Monoclinic Mn3FePd4 from first principles

Mn3FePd4 was built from Mn3FeNi4 (P2/m; itself made from NiMn by substitution) by replacing Ni by Pd.

Method
PBEsol: plane-wave DFT (VASP), gave the structure
PET-OMat-S: machine-learned potential, relaxed for itself

Computing times, on virtual CPUs of a shared Intel Xeon server
Method | k-points | One run
PBEsol (VASP) | 9×13×4 | not given
PET-OMat-S | n/a | under 1 s on 1 CPU
PBEsol+DMFT (w2dynamics) | 12×8×4 | 25 min on 16 CPUs
One run is the wall time to compute the 8-atom cell from scratch, at fixed geometry with those k-points, plus any analysis of its bands, orbitals and charges, which differs between methods. DMFT's k-points and times are for primitive cells, which can have fewer atoms, and one run covers its bands and all the iterations of its loop.

The formation energy's elemental references include antiferromagnetic fcc Mn. The density of states is a broadened average over interpolated bands, and can be 20% or more from the value at the Fermi level itself. The spins were started parallel, and another order may lie lower.

Structure
The crystal is monoclinic (P2/m). Its primitive cell in extended XYZ format, in Å:
8
Lattice="4.4825 0 -0.465 0 2.8363 0 -1.0489 0 8.9307" pbc="T T T"
Mn 0 0 0
Mn 1.307 0 6.434
Mn 2.127 0 2.031
Fe -0.524 0 4.465
Pd 2.241 1.418 -0.233
Pd 3.573 1.418 6.244
Pd 1.717 1.418 4.233
Pd -0.14 1.418 2.222

Stability
At 0 K, PET-OMat-S finds a vibration that is very soft or unstable.

Properties
Formation energy (eV/atom): PBEsol gives −0.050, PET-OMat-S gives −0.155
Spin moment per atom (μB): PBEsol gives 2.00
Volume per atom (Å³): PBEsol gives 14.02, PET-OMat-S gives 14.75
Bulk modulus (GPa): PET-OMat-S gives 116
Density of states at E_F (states/eV per atom): PBEsol gives 0.69

It has no band gap in PBEsol, and the states at the Fermi level are mainly Fe d, Mn d and Pd d. Dynamical mean-field theory (PBEsol+DMFT in w2dynamics; U = 6.6 eV and J = 0.82 eV on Fe d; U = 6 eV and J = 0.76 eV on Mn d; U = 5.1 eV and J = 0.7 eV on Pd d) describes the paramagnet at 600 K. Such results depend on U and J. The paramagnet is a bad metal with frozen moments, and no quasiparticles at the Fermi level. It has unscreened d moments of up to 3.9 μB.